Relaxed structures from a DFT study of Mg on Y's site in Y2O3 (Ia-3)

They can include metastable forms and reference structures, such as a clean host or a free molecule. Learned potentials proposed many of the starting structures, and made any amorphous part.

A periodic cell (MgO48Y31, charge -1), relaxed in r2SCAN:
80
Lattice="0 0 -10.6087 0 10.6087 0 10.6087 0 0" pbc="T T T"
Mg 0.005 0.017 -10.595
Y 8.006 2.261 -10.602
O 3.825 1.382 -9.564
O 6.806 3.921 -9.569
O 1.49 6.693 -9.577
O 9.132 9.237 -9.599
O 9.603 1.469 -9.241
O 1.044 3.826 -9.229
O 6.351 6.803 -9.238
O 4.255 9.122 -9.233
O 6.691 1.034 -9.119
O 3.929 4.263 -9.111
O 9.23 6.352 -9.127
O 1.366 9.607 -9.146
Y 0.006 8.009 -8.353
Y 5.312 2.65 -8.31
Y 2.975 0.002 -7.982
Y 2.299 5.314 -7.962
Y 7.615 5.306 -7.968
Y 8.345 10.598 -8.008
Y 0.002 2.631 -7.635
Y 5.303 7.965 -7.62
O 1.383 1.046 -6.785
O 9.233 4.255 -6.807
O 3.925 6.352 -6.8
O 6.686 9.566 -6.809
O 4.262 1.501 -6.681
O 6.351 3.813 -6.685
O 1.04 6.807 -6.692
O 9.575 9.117 -6.694
O 9.122 1.378 -6.355
O 6.795 6.681 -6.354
O 3.804 9.234 -6.356
O 1.499 3.93 -6.348
Y 5.303 -0.001 -5.306
Y 10.607 0 -5.307
Y 2.648 2.301 -5.297
Y 7.964 2.99 -5.308
Y -0.001 5.304 -5.307
Y 5.303 5.304 -5.307
Y 2.641 7.617 -5.307
Y 7.958 8.307 -5.317
O 6.802 1.374 -4.259
O 3.812 3.926 -4.26
O 9.105 6.676 -4.268
O 1.484 9.232 -4.264
O 1.033 1.491 -3.917
O 9.565 3.801 -3.923
O 4.255 6.795 -3.929
O 6.344 9.106 -3.934
O 3.919 1.042 -3.804
O 6.681 4.256 -3.816
O 1.373 6.351 -3.809
O 9.224 9.562 -3.828
Y 5.304 2.642 -2.994
Y 10.607 7.977 -2.98
Y 8.306 5.295 -2.651
Y 2.258 0.006 -2.603
Y 7.632 -0.001 -2.633
Y 2.991 5.301 -2.646
Y 10.597 2.601 -2.262
Y 5.294 7.959 -2.304
O 9.234 1.011 -1.475
O 1.376 4.255 -1.488
O 6.677 6.345 -1.504
O 3.919 9.576 -1.494
O 6.349 1.486 -1.378
O 4.254 3.803 -1.377
O 9.56 6.784 -1.386
O 1.018 9.127 -1.381
O 6.782 9.226 -1.05
O 1.465 1.365 -1.003
O 9.116 3.917 -1.035
O 3.801 6.687 -1.045
Y 2.629 2.974 0.001
Y -0.001 5.305 -0.003
Y 5.304 5.304 -0.004
Y 7.977 7.634 -0.004
Y 2.601 8.346 -0.015
Y 5.303 10.607 -0.002

A periodic cell (MgO48Y31, charge +1), relaxed in r2SCAN:
80
Lattice="0 0 -10.6087 0 10.6087 0 10.6087 0 0" pbc="T T T"
Y 0.004 5.29 -10.607
Y 2.85 8.167 -10.582
O 1.217 9.618 -9.808
O 3.828 1.386 -9.572
O 6.816 3.921 -9.567
O 9.079 9.26 -9.568
O 1.513 6.709 -9.548
O 9.572 1.499 -9.248
O 1.046 3.831 -9.222
O 6.324 6.805 -9.239
O 4.229 9.119 -9.183
O 6.676 1.036 -9.124
O 3.936 4.279 -9.117
O 9.232 6.374 -9.11
Y 10.555 7.967 -8.404
Y 5.323 2.673 -8.32
Y 8.324 0.004 -7.984
Y 7.614 5.303 -7.958
Y 3.075 0.071 -7.944
Y 2.308 5.31 -7.943
Y 10.605 2.63 -7.638
Y 5.312 7.943 -7.582
O 1.38 0.946 -6.861
O 9.234 4.25 -6.821
O 3.915 6.364 -6.775
O 6.685 9.569 -6.798
O 4.254 1.47 -6.707
O 6.35 3.806 -6.689
O 1.03 6.834 -6.699
O 9.614 9.113 -6.707
O 1.493 3.9 -6.35
O 9.158 1.362 -6.32
O 6.808 6.679 -6.345
O 3.778 9.253 -6.333
Y 2.648 2.3 -5.3
Y 7.97 2.987 -5.311
Y 0.003 5.292 -5.336
Y 5.307 5.295 -5.309
Y 2.634 7.625 -5.277
Y 7.969 8.313 -5.336
Y 0.012 10.591 -5.279
Y 5.318 10.595 -5.285
O 6.802 1.368 -4.264
O 3.815 3.899 -4.285
O 9.139 6.698 -4.254
O 1.497 9.214 -4.016
O 1.056 1.495 -3.938
O 9.567 3.815 -3.937
O 4.247 6.781 -3.94
O 6.36 9.103 -3.948
O 3.915 1.033 -3.784
O 6.688 4.258 -3.813
O 1.358 6.335 -3.813
O 9.236 9.539 -3.814
Y 5.317 2.648 -3.002
Y 10.535 7.886 -3.021
Y 2.996 5.262 -2.678
Y 8.302 5.283 -2.652
Y 2.334 0.096 -2.56
Y 7.63 10.606 -2.642
Y 5.331 7.934 -2.352
Y 10.599 2.64 -2.294
O 9.225 1.033 -1.485
O 1.371 4.283 -1.488
O 6.703 6.348 -1.508
O 3.904 9.509 -1.481
O 6.34 1.481 -1.381
O 4.254 3.781 -1.39
O 9.589 6.815 -1.368
O 3.859 6.62 -1.087
O 6.772 9.227 -1.064
O 1.434 1.416 -1.028
O 9.114 3.934 -1.038
O 1.003 9.254 -0.696
Y 5.322 0.012 -0.013
Mg 10.396 0.263 -0.022
Y 7.967 2.294 -0.001
Y 2.628 2.991 0
Y 5.341 5.26 -0.025
Y 7.948 7.65 -0.003

A periodic cell (MgO48Y31, charge +3), relaxed in r2SCAN:
80
Lattice="0 0 -10.6087 0 10.6087 0 10.6087 0 0" pbc="T T T"
Y 2.636 2.986 -10.601
Y 2.859 8.143 -10.574
O 1.178 9.614 -9.82
O 3.82 1.38 -9.576
O 6.809 3.919 -9.561
O 9.107 9.285 -9.593
O 1.508 6.709 -9.539
O 9.556 1.513 -9.25
O 1.05 3.826 -9.224
O 6.328 6.805 -9.245
O 4.222 9.116 -9.184
O 6.672 1.04 -9.123
O 3.932 4.274 -9.122
O 9.229 6.376 -9.108
Y 10.555 7.938 -8.378
Y 5.318 2.671 -8.307
Y 8.314 0.014 -7.976
Y 7.613 5.302 -7.956
Y 3.071 0.069 -7.928
Y 2.315 5.307 -7.943
Y 0.001 2.632 -7.635
Y 5.315 7.945 -7.589
O 1.377 0.955 -6.855
O 9.236 4.248 -6.818
O 3.914 6.361 -6.777
O 6.69 9.572 -6.802
O 4.255 1.468 -6.705
O 6.351 3.806 -6.686
O 1.028 6.838 -6.693
O 9.611 9.114 -6.715
O 1.497 3.907 -6.354
O 9.15 1.359 -6.33
O 6.806 6.681 -6.349
O 3.785 9.249 -6.331
Y 2.651 2.304 -5.307
Y 7.964 2.982 -5.315
Y 0.004 5.289 -5.334
Y 5.308 5.292 -5.315
Y 2.645 7.635 -5.273
Y 7.969 8.308 -5.335
Y 0.017 10.595 -5.278
Y 5.318 10.597 -5.29
O 6.803 1.366 -4.26
O 3.818 3.904 -4.281
O 9.142 6.697 -4.256
O 1.496 9.215 -4.024
O 1.06 1.495 -3.934
O 9.567 3.813 -3.938
O 4.251 6.782 -3.94
O 6.362 9.101 -3.946
O 3.917 1.039 -3.788
O 6.694 4.259 -3.81
O 1.361 6.331 -3.809
O 9.238 9.542 -3.817
Y 5.32 2.647 -3.003
Y 10.534 7.885 -3.024
Y 2.998 5.265 -2.679
Y 8.304 5.291 -2.656
Y 7.635 10.605 -2.652
Y 2.348 0.087 -2.581
Y 5.323 7.935 -2.353
Y 10.588 2.64 -2.309
O 9.219 1.039 -1.486
O 1.373 4.26 -1.496
O 6.712 6.359 -1.505
O 3.897 9.502 -1.48
O 6.338 1.479 -1.379
O 4.252 3.771 -1.389
O 9.603 6.822 -1.361
O 3.866 6.612 -1.086
O 6.783 9.226 -1.061
O 1.418 1.402 -1.021
O 9.112 3.938 -1.042
O 1.029 9.294 -0.666
Y 5.312 0.003 -0.009
Mg 10.367 0.278 -0.018
Y 7.953 2.312 -0.006
Y 0.005 5.292 0.001
Y 5.346 5.26 -0.026
Y 7.954 7.638 -0.009

A periodic cell (MgO48Y31, atomic moments summing to 0.9 μB), relaxed in r2SCAN:
80
Lattice="0 0 -10.6087 0 10.6087 0 10.6087 0 0" pbc="T T T"
Y 7.997 2.263 -10.602
Y 2.629 2.979 -10.606
O 3.822 1.387 -9.566
O 6.803 3.92 -9.573
O 1.488 6.698 -9.58
O 9.141 9.251 -9.617
O 9.608 1.465 -9.252
O 1.041 3.829 -9.227
O 6.348 6.806 -9.238
O 4.247 9.124 -9.234
O 1.354 9.621 -9.154
O 6.69 1.033 -9.118
O 3.924 4.264 -9.11
O 9.228 6.361 -9.123
Y 0.007 8.008 -8.351
Y 5.312 2.652 -8.309
Y 2.972 0.006 -7.98
Y 2.299 5.321 -7.962
Y 7.614 5.307 -7.968
Y 8.342 10.6 -8.006
Y 0.001 2.635 -7.635
Y 5.298 7.967 -7.622
O 1.379 1.047 -6.786
O 9.232 4.259 -6.806
O 3.922 6.354 -6.8
O 6.686 9.571 -6.811
O 4.256 1.502 -6.684
O 6.347 3.812 -6.684
O 1.034 6.812 -6.693
O 9.572 9.118 -6.697
O 9.118 1.378 -6.361
O 1.496 3.93 -6.35
O 6.794 6.683 -6.353
O 3.8 9.238 -6.353
Y 5.3 0.003 -5.309
Y 10.604 0.003 -5.306
Y 2.645 2.304 -5.294
Y 7.96 2.991 -5.308
Y 5.299 5.307 -5.306
Y 10.604 5.308 -5.306
Y 2.639 7.621 -5.305
Y 7.954 8.308 -5.319
O 6.8 1.374 -4.259
O 3.805 3.929 -4.261
O 9.105 6.684 -4.263
O 1.481 9.234 -4.252
O 1.028 1.495 -3.916
O 9.566 3.802 -3.92
O 4.253 6.802 -3.929
O 6.343 9.112 -3.929
O 3.913 1.042 -3.802
O 6.679 4.26 -3.814
O 1.369 6.354 -3.805
O 9.221 9.565 -3.828
Y 5.302 2.647 -2.993
Y 10.6 7.979 -2.975
Y 8.303 5.294 -2.651
Y 2.257 0.013 -2.607
Y 2.987 5.306 -2.645
Y 7.628 10.606 -2.634
Y 10.594 2.606 -2.264
Y 5.287 7.96 -2.303
O 9.246 0.994 -1.463
O 1.372 4.253 -1.49
O 6.677 6.348 -1.502
O 3.908 9.579 -1.497
O 6.352 1.487 -1.381
O 4.253 3.805 -1.376
O 9.559 6.785 -1.385
O 0.986 9.154 -1.358
O 1.458 1.362 -0.995
O 9.113 3.914 -1.034
O 3.795 6.693 -1.041
O 6.777 9.227 -1.047
Y 5.298 0.002 -0.002
Y 5.298 5.306 -0.003
Y 10.604 5.308 -0.002
Y 7.97 7.635 -0.008
Y 2.602 8.351 -0.012
Mg 0.006 10.605 -0.008

A periodic cell (MgO48Y31, charge +2, atomic moments summing to 0.9 μB), relaxed in r2SCAN:
80
Lattice="0 0 -10.6087 0 10.6087 0 10.6087 0 0" pbc="T T T"
Y 2.669 3.009 -10.583
Mg 10.177 0.206 -10.548
Y 2.885 8.166 -10.538
O 3.803 1.373 -9.583
O 6.802 3.926 -9.568
O 1.493 6.727 -9.574
O 9.113 9.284 -9.592
O 1.33 9.671 -9.423
O 6.335 6.807 -9.25
O 9.517 1.53 -9.242
O 1.049 3.834 -9.242
O 4.276 9.117 -9.193
O 6.661 1.037 -9.133
O 3.932 4.281 -9.13
O 9.231 6.365 -9.134
Y 10.544 7.939 -8.356
Y 5.314 2.669 -8.319
Y 8.303 0.014 -7.969
Y 2.305 5.312 -7.959
Y 7.614 5.3 -7.968
Y 3.063 0.053 -7.937
Y 10.606 2.628 -7.653
Y 5.32 7.935 -7.587
O 1.384 0.968 -6.839
O 9.236 4.241 -6.832
O 3.913 6.354 -6.791
O 6.688 9.563 -6.808
O 4.259 1.477 -6.714
O 6.348 3.803 -6.7
O 1.026 6.822 -6.702
O 9.595 9.114 -6.705
O 1.499 3.903 -6.377
O 6.805 6.674 -6.357
O 9.154 1.359 -6.331
O 3.783 9.242 -6.333
Y 0.007 5.265 -5.355
Y 2.655 2.315 -5.331
Y 7.961 2.983 -5.33
Y 5.307 5.291 -5.321
Y 2.652 7.604 -5.29
Y 7.949 8.307 -5.344
Y 0.004 10.599 -5.292
Y 5.331 10.6 -5.315
O 6.805 1.368 -4.277
O 3.82 3.901 -4.286
O 9.124 6.67 -4.29
O 6.347 9.104 -3.954
O 1.5 9.198 -4.036
O 1.074 1.494 -3.932
O 9.567 3.795 -3.946
O 4.246 6.767 -3.939
O 3.937 1.04 -3.818
O 6.696 4.261 -3.825
O 1.361 6.304 -3.83
O 9.229 9.534 -3.827
Y 10.518 7.85 -3.109
Y 5.332 2.659 -3.016
Y 2.403 0.076 -2.674
Y 3.001 5.252 -2.683
Y 8.293 5.28 -2.669
Y 7.615 10.601 -2.661
Y 5.326 7.925 -2.359
Y 10.546 2.621 -2.329
O 9.212 1.021 -1.48
O 1.371 4.189 -1.512
O 6.717 6.353 -1.514
O 3.868 9.486 -1.488
O 6.332 1.48 -1.395
O 4.26 3.781 -1.393
O 9.634 6.855 -1.385
O 1.468 1.366 -1.06
O 9.105 3.942 -1.057
O 3.851 6.623 -1.073
O 6.767 9.226 -1.071
O 1.109 9.577 -0.266
Y 5.323 0.014 -0.02
Y 7.928 2.325 -0.013
Y 0.003 5.284 -0.018
Y 5.352 5.267 -0.033
Y 7.952 7.649 -0.017

A periodic cell (MgO48Y31, charge -1), relaxed in r2SCAN:
80
Lattice="0 0 -10.6087 0 10.6087 0 10.6087 0 0" pbc="T T T"
Y 0.04 0.012 -10.575
Y 5.264 0.01 -10.566
Y 2.66 2.98 -10.596
Y 5.3 5.304 -10.605
Y 7.954 7.62 -10.603
Y 2.664 8.338 -10.566
O 3.796 1.385 -9.571
O 6.794 3.926 -9.571
O 1.496 6.688 -9.565
O 9.13 9.238 -9.568
O 9.562 1.499 -9.229
O 1.039 3.814 -9.235
O 6.345 6.801 -9.233
O 4.264 9.13 -9.223
O 6.688 1.043 -9.113
O 3.918 4.268 -9.115
O 9.235 6.356 -9.115
O 1.414 9.593 -9.086
Y 5.266 2.616 -8.3
Y 0.03 7.985 -8.303
Y 8.304 -0.001 -7.959
Y 2.302 5.305 -7.959
Y 7.605 5.306 -7.959
Mg 2.969 10.599 -7.957
Y 0.032 2.623 -7.615
Y 5.266 7.995 -7.618
O 1.414 1.014 -6.83
O 9.234 4.253 -6.804
O 3.918 6.343 -6.803
O 6.687 9.565 -6.804
O 4.272 1.486 -6.69
O 6.347 3.811 -6.686
O 1.039 6.795 -6.683
O 9.563 9.111 -6.687
O 9.13 1.371 -6.35
O 1.497 3.921 -6.353
O 3.788 9.229 -6.354
O 6.792 6.684 -6.347
Y 2.664 2.27 -5.353
Y 5.264 10.601 -5.351
Y 7.955 2.99 -5.315
Y 0.001 5.3 -5.309
Y 5.298 5.304 -5.314
Y 2.659 7.629 -5.321
Y 7.949 8.306 -5.307
Y 0.039 10.598 -5.341
O 6.792 1.377 -4.27
O 3.809 3.921 -4.27
O 9.114 6.682 -4.262
O 1.492 9.223 -4.247
O 1.039 1.486 -3.942
O 9.56 3.81 -3.93
O 4.258 6.799 -3.928
O 6.342 9.111 -3.929
O 3.919 1.035 -3.819
O 6.682 4.26 -3.816
O 1.371 6.346 -3.81
O 9.232 9.566 -3.819
Y 5.298 2.643 -3.01
Y 0 7.964 -2.994
Y 2.302 0.001 -2.654
Y 7.602 0 -2.655
Y 2.996 5.305 -2.655
Y 8.299 5.304 -2.654
Y -0.001 2.646 -2.314
Y 5.297 7.966 -2.3
O 9.231 1.043 -1.49
O 1.372 4.263 -1.499
O 6.682 6.349 -1.494
O 3.919 9.573 -1.49
O 6.343 1.497 -1.381
O 4.259 3.81 -1.383
O 9.56 6.799 -1.378
O 1.04 9.123 -1.365
O 1.491 1.387 -1.061
O 9.114 3.927 -1.046
O 3.809 6.688 -1.038
O 6.792 9.231 -1.042
Y 7.949 2.302 -0.003
Y 0.002 5.308 0

A periodic cell (MgO48Y31, charge +1), relaxed in r2SCAN:
80
Lattice="0 0 -10.6087 0 10.6087 0 10.6087 0 0" pbc="T T T"
Y 5.284 0.021 -10.584
Y 2.668 2.982 -10.599
Y 5.322 5.297 -10.602
Y 7.963 7.629 -10.599
O 3.81 1.375 -9.565
O 6.784 3.927 -9.566
O 9.19 9.24 -9.558
O 1.491 6.813 -9.519
O 9.521 1.535 -9.252
O 1.032 3.852 -9.249
O 6.335 6.819 -9.234
O 4.177 9.163 -9.199
O 6.683 1.038 -9.106
O 3.914 4.276 -9.12
O 9.233 6.357 -9.086
O 1.247 10.102 -8.531
Y 5.265 2.627 -8.303
Y 10.569 7.931 -8.231
Y 8.308 -0.001 -7.956
Y 2.304 5.306 -7.956
Y 7.587 5.304 -7.957
Mg 3.261 10.606 -7.956
Y 10.568 2.679 -7.681
Y 5.265 7.98 -7.61
O 1.25 0.504 -7.381
O 9.233 4.253 -6.826
O 3.915 6.333 -6.789
O 6.682 9.569 -6.806
O 4.179 1.447 -6.712
O 6.336 3.789 -6.679
O 1.032 6.758 -6.662
O 9.521 9.074 -6.658
O 9.191 1.369 -6.352
O 1.492 3.795 -6.396
O 6.784 6.681 -6.348
O 3.811 9.234 -6.346
Y 2.757 2.341 -5.269
Y 7.964 2.981 -5.313
Y 0.009 5.278 -5.291
Y 5.322 5.31 -5.309
Y 2.668 7.629 -5.312
Y 7.934 8.276 -5.295
Y 10.59 10.519 -5.298
Y 5.284 10.589 -5.327
O 6.809 1.372 -4.274
O 3.819 3.919 -4.263
O 9.143 6.677 -4.255
O 1.491 9.216 -4.213
O 1.067 1.481 -4.057
O 9.567 3.8 -3.935
O 4.271 6.795 -3.927
O 6.355 9.119 -3.926
O 3.946 1.054 -3.791
O 6.697 4.259 -3.814
O 1.384 6.333 -3.802
O 9.251 9.56 -3.809
Y 5.338 2.649 -2.98
Y 0.018 7.941 -2.963
Y 2.327 0.001 -2.651
Y 7.608 0 -2.652
Y 3.011 5.305 -2.651
Y 8.307 5.304 -2.652
Y 0.017 2.667 -2.337
Y 5.338 7.96 -2.324
O 9.25 1.047 -1.494
O 1.384 4.276 -1.503
O 6.696 6.35 -1.491
O 3.946 9.555 -1.511
O 6.354 1.489 -1.378
O 4.27 3.813 -1.377
O 9.566 6.808 -1.368
O 1.067 9.128 -1.245
O 1.491 1.394 -1.088
O 9.143 3.931 -1.047
O 3.82 6.69 -1.04
O 6.809 9.236 -1.03
Y 10.588 0.09 -0.005
Y 7.933 2.33 -0.009
Y 0.009 5.331 -0.013
Y 2.757 8.268 -0.034

A periodic cell (MgO48Y31, charge +3), relaxed in r2SCAN:
80
Lattice="0 0 -10.6087 0 10.6087 0 10.6087 0 0" pbc="T T T"
Y 5.295 0.015 -10.596
Y 2.666 2.982 -10.597
Y 7.965 7.629 -10.603
O 6.783 3.928 -9.558
O 9.206 9.237 -9.553
O 3.799 1.36 -9.544
O 1.482 6.813 -9.509
O 9.512 1.534 -9.257
O 1.039 3.855 -9.257
O 6.332 6.824 -9.235
O 4.159 9.161 -9.196
O 6.675 1.04 -9.105
O 3.919 4.264 -9.116
O 9.227 6.349 -9.086
O 1.226 10.126 -8.515
Y 5.274 2.634 -8.296
Y 10.555 7.907 -8.22
Mg 3.306 0 -7.951
Y 2.307 5.306 -7.955
Y 7.588 5.304 -7.958
Y 8.309 10.607 -7.954
Y 10.558 2.7 -7.693
Y 5.272 7.975 -7.614
O 1.241 0.493 -7.41
O 9.225 4.254 -6.824
O 3.919 6.34 -6.795
O 6.678 9.566 -6.807
O 4.166 1.448 -6.711
O 6.33 3.783 -6.674
O 1.038 6.757 -6.654
O 9.519 9.078 -6.654
O 9.209 1.369 -6.356
O 1.484 3.797 -6.406
O 6.785 6.68 -6.355
O 3.801 9.248 -6.365
Y 2.75 2.359 -5.264
Y 7.968 2.977 -5.31
Y 0.013 5.275 -5.291
Y 5.318 5.312 -5.303
Y 2.665 7.633 -5.315
Y 7.934 8.272 -5.29
Y 10.582 10.516 -5.284
Y 5.289 10.592 -5.316
O 6.81 1.368 -4.279
O 3.823 3.926 -4.256
O 9.147 6.675 -4.255
O 1.497 9.216 -4.214
O 1.069 1.48 -4.05
O 9.566 3.799 -3.937
O 4.268 6.803 -3.932
O 6.353 9.123 -3.925
O 3.946 1.058 -3.792
O 6.701 4.259 -3.818
O 1.387 6.335 -3.796
O 9.254 9.556 -3.805
Y 5.34 2.654 -2.979
Y 0.014 7.944 -2.954
Y 7.617 -0.001 -2.654
Y 3.015 5.305 -2.65
Y 8.306 5.306 -2.651
Y 2.339 10.606 -2.65
Y 0.012 2.664 -2.348
Y 5.336 7.957 -2.323
O 9.254 1.05 -1.5
O 1.387 4.267 -1.507
O 6.7 6.353 -1.486
O 3.949 9.553 -1.504
O 6.353 1.483 -1.38
O 4.267 3.808 -1.374
O 9.566 6.81 -1.366
O 1.067 9.129 -1.25
O 1.498 1.393 -1.082
O 9.146 3.934 -1.05
O 3.824 6.685 -1.046
O 6.816 9.24 -1.029
Y 10.579 0.09 -0.018
Y 7.931 2.337 -0.015
Y 0.01 5.337 -0.015
Y 5.319 5.295 -0.002
Y 2.746 8.25 -0.041

A periodic cell (MgO48Y31, atomic moments summing to 0.9 μB), relaxed in r2SCAN:
80
Lattice="0 0 -10.6087 0 10.6087 0 10.6087 0 0" pbc="T T T"
Y 0.037 0.021 -10.584
Y 5.274 0.017 -10.588
Y 2.647 2.978 -10.597
Y 2.645 8.316 -10.603
O 6.788 3.928 -9.571
O 1.49 6.69 -9.572
O 9.148 9.238 -9.574
O 3.764 1.343 -9.523
O 9.56 1.498 -9.233
O 1.034 3.816 -9.238
O 6.329 6.812 -9.235
O 4.258 9.102 -9.239
O 6.683 1.041 -9.121
O 3.917 4.253 -9.117
O 9.224 6.354 -9.113
O 1.449 9.601 -9.066
Y 5.273 2.618 -8.307
Y 0.022 7.971 -8.303
Y 2.298 5.299 -7.963
Y 7.604 5.301 -7.96
Y 8.304 10.606 -7.963
Mg 2.939 0.013 -7.95
Y 0.022 2.631 -7.62
Y 5.278 7.978 -7.608
O 1.423 1.01 -6.848
O 9.223 4.251 -6.81
O 3.916 6.35 -6.806
O 6.681 9.561 -6.806
O 4.259 1.493 -6.69
O 6.334 3.794 -6.689
O 1.036 6.789 -6.69
O 9.562 9.106 -6.695
O 9.132 1.368 -6.354
O 1.49 3.917 -6.355
O 6.787 6.676 -6.35
O 3.759 9.258 -6.412
Y 2.651 2.28 -5.34
Y 7.955 2.984 -5.312
Y 5.292 5.298 -5.309
Y 10.601 5.298 -5.311
Y 2.646 7.624 -5.326
Y 7.953 8.304 -5.308
Y 0.031 10.592 -5.341
Y 5.269 10.596 -5.344
O 6.783 1.369 -4.282
O 3.799 3.916 -4.272
O 9.109 6.68 -4.266
O 1.496 9.223 -4.258
O 1.036 1.483 -3.948
O 9.559 3.804 -3.934
O 4.254 6.8 -3.936
O 6.336 9.112 -3.933
O 3.918 1.03 -3.823
O 6.676 4.257 -3.819
O 1.37 6.343 -3.821
O 9.231 9.566 -3.823
Y 5.296 2.643 -3.011
Y 10.605 7.956 -2.999
Y 7.603 -0.001 -2.66
Y 2.989 5.302 -2.657
Y 8.294 5.299 -2.657
Y 2.302 10.607 -2.661
Y 10.603 2.647 -2.318
Y 5.296 7.961 -2.308
O 9.233 1.033 -1.487
O 1.371 4.259 -1.498
O 6.678 6.349 -1.495
O 3.919 9.573 -1.491
O 6.336 1.493 -1.385
O 4.253 3.801 -1.381
O 9.555 6.8 -1.383
O 1.033 9.122 -1.368
O 1.497 1.383 -1.063
O 9.111 3.923 -1.048
O 3.805 6.686 -1.041
O 6.785 9.235 -1.035
Y 7.95 2.303 -0.009
Y 5.295 5.296 -0.008
Y 10.603 5.304 -0.009
Y 7.957 7.621 -0.002

A periodic cell (MgO48Y31, charge +2, atomic moments summing to 0.9 μB), relaxed in r2SCAN:
80
Lattice="0 0 -10.6087 0 10.6087 0 10.6087 0 0" pbc="T T T"
Y 5.288 0.024 -10.596
Y 2.671 2.978 -10.601
Y 7.962 7.629 -10.603
O 6.782 3.926 -9.564
O 3.801 1.354 -9.532
O 1.477 6.819 -9.506
O 9.242 9.239 -9.544
O 9.527 1.527 -9.261
O 1.042 3.87 -9.259
O 6.328 6.828 -9.238
O 4.143 9.154 -9.204
O 6.682 1.039 -9.107
O 3.921 4.265 -9.123
O 9.216 6.335 -9.09
O 1.252 10.128 -8.496
Y 5.271 2.638 -8.306
Y 10.532 7.859 -8.204
Y 8.305 -0.001 -7.955
Y 2.327 5.304 -7.956
Y 7.567 5.305 -7.955
Mg 3.366 10.605 -7.952
Y 10.535 2.749 -7.71
Y 5.271 7.97 -7.605
O 1.255 0.485 -7.428
O 9.215 4.27 -6.819
O 3.92 6.341 -6.79
O 6.681 9.57 -6.805
O 4.144 1.454 -6.707
O 6.329 3.777 -6.674
O 1.042 6.742 -6.654
O 9.531 9.085 -6.65
O 9.242 1.37 -6.365
O 1.478 3.791 -6.407
O 3.802 9.254 -6.374
O 6.781 6.682 -6.348
Y 7.965 2.979 -5.308
Y 0.011 5.279 -5.276
Y 5.316 5.314 -5.305
Y 2.672 7.63 -5.31
Y 7.931 8.271 -5.29
Y 5.287 10.584 -5.315
Y 2.745 2.375 -5.239
Y 10.568 10.505 -5.233
O 6.811 1.365 -4.287
O 3.823 3.931 -4.254
O 9.142 6.677 -4.254
O 1.494 9.211 -4.206
O 1.071 1.48 -4.048
O 9.562 3.801 -3.94
O 4.275 6.8 -3.924
O 6.352 9.121 -3.92
O 3.949 1.06 -3.795
O 6.701 4.258 -3.822
O 1.387 6.336 -3.802
O 9.244 9.548 -3.789
Y 5.342 2.657 -2.983
Y 0.018 7.928 -2.952
Y 2.339 -0.001 -2.651
Y 7.608 0.002 -2.653
Y 3.005 5.306 -2.651
Y 8.304 5.304 -2.652
Y 0.016 2.68 -2.35
Y 5.337 7.952 -2.32
O 9.243 1.06 -1.514
O 1.387 4.269 -1.503
O 6.7 6.352 -1.482
O 3.95 9.551 -1.505
O 6.35 1.486 -1.382
O 4.273 3.808 -1.38
O 9.56 6.809 -1.362
O 1.069 9.13 -1.252
O 1.495 1.398 -1.096
O 9.143 3.933 -1.049
O 3.825 6.678 -1.046
O 6.814 9.244 -1.018
Y 10.568 0.108 -0.066
Y 2.744 8.234 -0.067
Y 7.93 2.338 -0.016
Y 0.014 5.331 -0.03
Y 5.316 5.293 0
